Magnetic moments of K3FeTi7O17 (Cm)

The starting structure is that of K3Ti8O17 (Cm), with the Ti on one of its sites replaced by Fe.

Method
VASP relaxed the atoms and the lattice in PBE+U, with PBE PAW potentials (O, K_sv, Ti_pv, Fe_pv), a 520 eV cutoff, Gaussian smearing of 0.05 eV, U = 5.3 eV on Fe d and 6×6×2 k-points along the computed cell's own vectors. r2SCAN was run once at that geometry, with no U, from the same starting spins. The spins are collinear and spin–orbit coupling is left out, so no moment has an orbital part. An atom's moment is the part within a sphere round it, so the atoms' moments needn't add up to the cell's. In a test, such moments on V to Ni lay typically 0.2 to 0.4 μB from measured ordered moments.

Computing times, on virtual CPUs of a shared Intel Xeon server
Method | k-points | Work | Runs | Total CPU time
PBE+U (VASP) | 6×6×2 | 1 cell of 28 atoms, relaxed | 3 | 4.2 h
r2SCAN (VASP) | 6×6×2 | 1 cell of 28 atoms, fixed geometry | 1 | 4.2 h
A total includes any relaxation, mostly from another method's geometry, and further runs for band edges, spin states, other properties or references, whose cells and meshes can differ.

The PBE+U formation energy is against the pure elements, each relaxed by the same method but with no U on Fe. It includes the fitted corrections of Wang et al. (2021) that the Materials Project uses: −0.687 eV for each O and −2.256 eV for each Fe. In a test on known compounds, such values lay typically 0.05 eV per atom from measured enthalpies, and over 0.18 in one case of ten. It doesn't show whether the crystal is stable against other compounds.

Structure
The crystal is monoclinic (Cm). Its 28-atom cell in POSCAR format:
K3FeTi7O17
1.0
0 -3.8397 0
-7.9381 1.9199 0.0341
1.1727 0 -12.1131
O K Ti Fe
17 3 7 1
Direct
0.8359 0.6719 0.0638
0.1736 0.3472 0.936
0.7251 0.4503 0.5679
0.2739 0.5478 0.4337
0.6332 0.2664 0.0809
0.3626 0.7252 0.9105
0.685 0.37 0.3249
0.3152 0.6303 0.6756
0.8926 0.7852 0.5376
0.1088 0.2176 0.4627
0.0015 0.003 0.9978
0.8519 0.7038 0.2958
0.152 0.3041 0.7075
0.7729 0.5457 0.817
0.224 0.4481 0.1844
0.9382 0.8763 0.7743
0.0634 0.1268 0.2207
0.5555 0.111 0.8324
0.4408 0.8817 0.1847
0.5064 0.0127 0.523
0.8492 0.6985 0.677
0.1528 0.3056 0.3226
0.2429 0.4858 0.8307
0.886 0.772 0.9378
0.1106 0.2213 0.0714
0.8039 0.6078 0.4214
0.1995 0.399 0.5762
0.7554 0.5108 0.1704

Spin moments in μB, in the same order of atoms:
PBE+U: 0.10 0.00 0.00 0.00 0.07 0.01 0.05 0.00 0.00 0.00 0.00 0.08 0.00 0.00 0.16 0.00 0.00 0.00 0.00 0.00 0.00 0.01 0.00 0.04 0.01 0.02 0.00 4.30
r2SCAN: 0.14 0.00 0.00 0.00 0.10 0.01 0.06 0.00 0.00 0.00 0.01 0.10 0.00 0.00 0.20 0.00 0.00 0.00 0.00 0.00 0.00 0.01 0.00 0.05 0.01 0.02 0.00 4.12

Results
Property | Method and value
Net spin moment of the 28-atom cell | PBE+U gives 5.00 μB, r2SCAN gives 5.00 μB
Formation energy | PBE+U gives −3.157 eV/atom
Volume | PBE+U gives 13.18 Å³ per atom

In PBE+U the state given has parallel spins, and a gap at the computed k-points. Its spins started with sizes of 0.6 μB on Ti and 5 μB on Fe. The crystal was relaxed from a start with parallel spins. No other order was tried, so the true one is left open. The relaxation kept the symmetry of the atoms and their starting spins. Any distortions of under 0.02 Å were then averaged out.